Relaxed structures: In4PAs2Sb

Biaxial strain was applied to In4PAs2Sb in the (001) plane. Positive strain is tensile. Indices refer to the conventional cell of the ordered crystal (Pm). The atoms and the rest of the lattice relaxed, so that the only stress is the imposed one.

In4PAs2Sb (Pm), -1.5% biaxial strain in the (001) plane, relaxed in PBEsol (VASP):
{"group": "Pm", "cell": {"a": 7.416, "b": 4.276, "c": 7.592, "beta": 109.04}, "sites": [["As", "1a", 0.6241, 0, 0.8724], ["As", "1b", 0.6245, 0.5, 0.3717], ["In", "1a", 0.5126, 0, 0.5062], ["In", "1a", 0.9994, 0, 0.9839], ["In", "1b", 0.4957, 0.5, 0.9988], ["In", "1b", 0.9952, 0.5, 0.521], ["P", "1b", 0.1261, 0.5, 0.8758], ["Sb", "1a", 0.1225, 0, 0.3703]]}

In4PAs2Sb (Pm), -0.75% biaxial strain in the (001) plane, relaxed in PBEsol (VASP):
{"group": "Pm", "cell": {"a": 7.472, "b": 4.308, "c": 7.566, "beta": 109.25}, "sites": [["As", "1a", 0.625, 0, 0.874], ["As", "1b", 0.6243, 0.5, 0.3723], ["In", "1a", 0.5129, 0, 0.5058], ["In", "1a", 0.9996, 0, 0.9836], ["In", "1b", 0.4947, 0.5, 0.9972], ["In", "1b", 0.9942, 0.5, 0.519], ["P", "1b", 0.1257, 0.5, 0.8761], ["Sb", "1a", 0.1237, 0, 0.3721]]}

In4PAs2Sb (Pm), +0.75% biaxial strain in the (001) plane, relaxed in PBEsol (VASP):
{"group": "Pm", "cell": {"a": 7.514, "b": 4.373, "c": 7.585, "beta": 109.68}, "sites": [["As", "1a", 0.8768, 0, 0.6264], ["As", "1b", 0.3737, 0.5, 0.6241], ["In", "1a", 0.5047, 0, 0.513], ["In", "1a", 0.9825, 0, 0.9998], ["In", "1b", 0.5156, 0.5, 0.9925], ["In", "1b", 0.9946, 0.5, 0.4932], ["P", "1b", 0.8768, 0.5, 0.1255], ["Sb", "1a", 0.3752, 0, 0.1254]]}

In4PAs2Sb (Pm), +1.5% biaxial strain in the (001) plane, relaxed in PBEsol (VASP):
{"group": "Pm", "cell": {"a": 7.491, "b": 4.406, "c": 7.641, "beta": 109.89}, "sites": [["As", "1a", 0.878, 0, 0.6271], ["As", "1b", 0.3744, 0.5, 0.6241], ["In", "1a", 0.5041, 0, 0.5128], ["In", "1a", 0.982, 0, 0.9999], ["In", "1b", 0.5142, 0.5, 0.9919], ["In", "1b", 0.9935, 0.5, 0.4927], ["P", "1b", 0.8773, 0.5, 0.1255], ["Sb", "1a", 0.3767, 0, 0.126]]}

In4PAs2Sb (Pm), +1.5% biaxial strain in the (001) plane, other dimensions held, relaxed in PBEsol (VASP):
{"group": "Pm", "cell": {"a": 7.554, "b": 4.406, "c": 7.641, "beta": 109.71}, "sites": [["As", "1a", 0.8767, 0, 0.6265], ["As", "1b", 0.3742, 0.5, 0.6244], ["In", "1a", 0.5045, 0, 0.5127], ["In", "1a", 0.9825, 0, 0.9998], ["In", "1b", 0.5153, 0.5, 0.9926], ["In", "1b", 0.9946, 0.5, 0.4933], ["P", "1b", 0.8766, 0.5, 0.1253], ["Sb", "1a", 0.3755, 0, 0.1255]]}
